Relaxed structures: K2InBr5

In K2InBr5, every Br atom was replaced by Cl or I. Each began in the structure of K2InBr5, and the atoms and the lattice relaxed within its symmetry.

K2InBr5 (C2), relaxed in HSE06 (our DFT code):
{"group": "C2", "cell": {"a": 14.193, "b": 6.738, "c": 8.457, "beta": 124.35}, "sites": [["Br", "2a", 0, 0.4346, 0], ["Br", "4c", 0.0302, 0.9022, 0.3044], ["Br", "4c", 0.229, 0.0347, 0.168], ["In", "2a", 0, 0.0551, 0], ["K", "4c", 0.222, 0.035, 0.7643]]}

K2InBr5 (C2), relaxed in PBEsol (our DFT code):
{"group": "C2", "cell": {"a": 13.832, "b": 6.619, "c": 8.212, "beta": 123.72}, "sites": [["Br", "2a", 0, 0.4393, 0], ["Br", "4c", 0.0277, 0.8889, 0.3072], ["Br", "4c", 0.233, 0.0399, 0.1726], ["In", "2a", 0, 0.0528, 0], ["K", "4c", 0.2226, 0.0418, 0.7602]]}

K2InBr5 (C2), relaxed in AM05 (VASP):
{"group": "C2", "cell": {"a": 14.227, "b": 6.775, "c": 8.441, "beta": 124.04}, "sites": [["Br", "2a", 0, 0.4341, 0], ["Br", "4c", 0.0287, 0.9034, 0.3043], ["Br", "4c", 0.2273, 0.0346, 0.1675], ["In", "2a", 0, 0.0561, 0], ["K", "4c", 0.2229, 0.0336, 0.7653]]}

K2InBr5 (C2), relaxed in r2SCAN+D4 (our DFT code):
{"group": "C2", "cell": {"a": 13.75, "b": 6.633, "c": 8.279, "beta": 124.07}, "sites": [["Br", "2a", 0, 0.437, 0], ["Br", "4c", 0.0304, 0.8877, 0.3072], ["Br", "4c", 0.2365, 0.0404, 0.1727], ["In", "2a", 0, 0.0509, 0], ["K", "4c", 0.2211, 0.0447, 0.7571]]}

K2InBr5 (C2), relaxed in CAM-B3LYP+SOC (our DFT code):
{"group": "C2", "cell": {"a": 14.259, "b": 6.716, "c": 8.519, "beta": 124.69}, "sites": [["Br", "2a", 0, 0.4364, 0], ["Br", "4c", 0.0319, 0.908, 0.3054], ["Br", "4c", 0.2293, 0.0315, 0.1666], ["In", "2a", 0, 0.0562, 0], ["K", "4c", 0.221, 0.0307, 0.7661]]}

K2InCl5 (C2), relaxed in PBEsol (our DFT code):
{"group": "C2", "cell": {"a": 13.235, "b": 6.183, "c": 8.026, "beta": 123.62}, "sites": [["Cl", "2a", 0, 0.4439, 0], ["Cl", "4c", 0.0321, 0.9094, 0.308], ["Cl", "4c", 0.2258, 0.0293, 0.156], ["In", "2a", 0, 0.0521, 0], ["K", "4c", 0.2199, 0.03, 0.7565]]}

K2InCl5 (C2), relaxed in r2SCAN (our DFT code):
{"group": "C2", "cell": {"a": 13.238, "b": 6.184, "c": 8.161, "beta": 123.45}, "sites": [["Cl", "2a", 0, 0.4437, 0], ["Cl", "4c", 0.0347, 0.9139, 0.3075], ["Cl", "4c", 0.2256, 0.0272, 0.15], ["In", "2a", 0, 0.0503, 0], ["K", "4c", 0.2185, 0.0285, 0.753]]}

K2InCl5 (C2), relaxed in AM05 (VASP):
{"group": "C2", "cell": {"a": 13.543, "b": 6.347, "c": 8.196, "beta": 124.2}, "sites": [["Cl", "2a", 0, 0.4365, 0], ["Cl", "4c", 0.0329, 0.9196, 0.305], ["Cl", "4c", 0.2222, 0.0261, 0.1549], ["In", "2a", 0, 0.0551, 0], ["K", "4c", 0.2199, 0.0251, 0.7606]]}

K2InCl5 (C2), relaxed in r2SCAN+D4 (our DFT code):
{"group": "C2", "cell": {"a": 13.082, "b": 6.148, "c": 8.097, "beta": 123.44}, "sites": [["Cl", "2a", 0, 0.4443, 0], ["Cl", "4c", 0.0353, 0.907, 0.3081], ["Cl", "4c", 0.2283, 0.0302, 0.1515], ["In", "2a", 0, 0.0492, 0], ["K", "4c", 0.2181, 0.0327, 0.7508]]}

K2InCl5 (C2), relaxed in mBEEF (VASP):
{"group": "C2", "cell": {"a": 13.395, "b": 6.283, "c": 8.168, "beta": 124.84}, "sites": [["Cl", "2a", 0, 0.4378, 0], ["Cl", "4c", 0.0353, 0.9107, 0.3065], ["Cl", "4c", 0.2272, 0.0293, 0.1593], ["In", "2a", 0, 0.0524, 0], ["K", "4c", 0.2182, 0.0315, 0.7577]]}

K2InCl5 (C2), relaxed in CAM-B3LYP+SOC (our DFT code):
{"group": "C2", "cell": {"a": 13.524, "b": 6.264, "c": 8.236, "beta": 124.51}, "sites": [["Cl", "2a", 0, 0.4405, 0], ["Cl", "4c", 0.0353, 0.9234, 0.3067], ["Cl", "4c", 0.2233, 0.0231, 0.1532], ["In", "2a", 0, 0.0544, 0], ["K", "4c", 0.2177, 0.0227, 0.7594]]}

K2InI5 (C2), relaxed in PBEsol (our DFT code):
{"group": "C2", "cell": {"a": 14.837, "b": 7.152, "c": 8.718, "beta": 124.15}, "sites": [["I", "2a", 0, 0.438, 0], ["I", "4c", 0.0267, 0.88, 0.3086], ["I", "4c", 0.2404, 0.0439, 0.1854], ["In", "2a", 0, 0.0525, 0], ["K", "4c", 0.2231, 0.0475, 0.7657]]}

K2InI5 (C2), relaxed in r2SCAN (our DFT code):
{"group": "C2", "cell": {"a": 15.072, "b": 7.233, "c": 8.978, "beta": 124.67}, "sites": [["I", "2a", 0, 0.436, 0], ["I", "4c", 0.03, 0.8907, 0.3076], ["I", "4c", 0.2402, 0.0389, 0.1811], ["In", "2a", 0, 0.0533, 0], ["K", "4c", 0.2221, 0.0423, 0.7681]]}

K2InI5 (C2), relaxed in AM05 (VASP):
{"group": "C2", "cell": {"a": 15.346, "b": 7.314, "c": 8.959, "beta": 124.16}, "sites": [["I", "2a", 0, 0.4338, 0], ["I", "4c", 0.0266, 0.8954, 0.3052], ["I", "4c", 0.2328, 0.0382, 0.179], ["In", "2a", 0, 0.0563, 0], ["K", "4c", 0.2244, 0.038, 0.7725]]}

K2InI5 (C2), relaxed in r2SCAN+D4 (our DFT code):
{"group": "C2", "cell": {"a": 14.876, "b": 7.201, "c": 8.892, "beta": 125.18}, "sites": [["I", "2a", 0, 0.4355, 0], ["I", "4c", 0.0314, 0.8842, 0.3091], ["I", "4c", 0.2448, 0.0411, 0.1865], ["In", "2a", 0, 0.0519, 0], ["K", "4c", 0.221, 0.0476, 0.7667]]}

K2InI5 (C2), relaxed in mBEEF (VASP):
{"group": "C2", "cell": {"a": 15.281, "b": 7.278, "c": 9.078, "beta": 125.88}, "sites": [["I", "2a", 0, 0.4338, 0], ["I", "4c", 0.0323, 0.8979, 0.3087], ["I", "4c", 0.2404, 0.0344, 0.1858], ["In", "2a", 0, 0.0544, 0], ["K", "4c", 0.222, 0.0402, 0.7742]]}

K2InI5 (C2), relaxed in CAM-B3LYP+SOC (our DFT code):
{"group": "C2", "cell": {"a": 15.5, "b": 7.299, "c": 9.108, "beta": 125.12}, "sites": [["I", "2a", 0, 0.4344, 0], ["I", "4c", 0.0306, 0.9025, 0.3049], ["I", "4c", 0.2362, 0.0344, 0.1794], ["In", "2a", 0, 0.0576, 0], ["K", "4c", 0.223, 0.0338, 0.776]]}

K2InCl5 (C2), held on the lattice of K2InBr5, relaxed in HSE06 (our DFT code):
{"group": "C2", "cell": {"a": 14.191, "b": 6.737, "c": 8.463, "beta": 124.35}, "sites": [["Cl", "2a", 0, 0.4242, 0], ["Cl", "4c", 0.0352, 0.9446, 0.3023], ["Cl", "4c", 0.2114, 0.0274, 0.1417], ["In", "2a", 0, 0.0645, 0], ["K", "4c", 0.2182, 0.0003, 0.7676]]}

K2InCl5 (C2), held on the lattice of K2InBr5, relaxed in PBEsol (our DFT code):
{"group": "C2", "cell": {"a": 13.83, "b": 6.617, "c": 8.213, "beta": 123.71}, "sites": [["Cl", "2a", 0, 0.4285, 0], ["Cl", "4c", 0.032, 0.9346, 0.3056], ["Cl", "4c", 0.2157, 0.0283, 0.1478], ["In", "2a", 0, 0.062, 0], ["K", "4c", 0.2211, 0.0084, 0.767]]}

K2InCl5 (C2), held on the lattice of K2InBr5, relaxed in r2SCAN (our DFT code):
{"group": "C2", "cell": {"a": 13.924, "b": 6.657, "c": 8.384, "beta": 123.93}, "sites": [["Cl", "2a", 0, 0.4263, 0], ["Cl", "4c", 0.034, 0.9392, 0.3041], ["Cl", "4c", 0.2151, 0.0251, 0.1441], ["In", "2a", 0, 0.0603, 0], ["K", "4c", 0.2198, 0.009, 0.7659]]}

K2InCl5 (C2), held on the lattice of K2InBr5, relaxed in AM05 (VASP):
{"group": "C2", "cell": {"a": 14.22, "b": 6.775, "c": 8.445, "beta": 124.05}, "sites": [["Cl", "2a", 0, 0.4245, 0], ["Cl", "4c", 0.0342, 0.9444, 0.3012], ["Cl", "4c", 0.2104, 0.0312, 0.141], ["In", "2a", 0, 0.067, 0], ["K", "4c", 0.2181, 0.9952, 0.7681]]}

K2InCl5 (C2), held on the lattice of K2InBr5, relaxed in r2SCAN+D4 (our DFT code):
{"group": "C2", "cell": {"a": 13.75, "b": 6.633, "c": 8.278, "beta": 124.08}, "sites": [["Cl", "2a", 0, 0.4259, 0], ["Cl", "4c", 0.0334, 0.9296, 0.3045], ["Cl", "4c", 0.2187, 0.0283, 0.1493], ["In", "2a", 0, 0.0586, 0], ["K", "4c", 0.221, 0.0166, 0.7649]]}

K2InCl5 (C2), held on the lattice of K2InBr5, relaxed in mBEEF (VASP):
{"group": "C2", "cell": {"a": 14.097, "b": 6.707, "c": 8.452, "beta": 125.08}, "sites": [["Cl", "2a", 0, 0.4245, 0], ["Cl", "4c", 0.0365, 0.9406, 0.305], ["Cl", "4c", 0.215, 0.024, 0.1467], ["In", "2a", 0, 0.0616, 0], ["K", "4c", 0.2194, 0.0091, 0.7675]]}

K2InCl5 (C2), held on the lattice of K2InBr5, relaxed in CAM-B3LYP+SOC (our DFT code):
{"group": "C2", "cell": {"a": 14.26, "b": 6.717, "c": 8.514, "beta": 124.69}, "sites": [["Cl", "2a", 0, 0.4258, 0], ["Cl", "4c", 0.0369, 0.9478, 0.3029], ["Cl", "4c", 0.211, 0.0266, 0.1398], ["In", "2a", 0, 0.0655, 0], ["K", "4c", 0.2164, 0.9966, 0.7677]]}
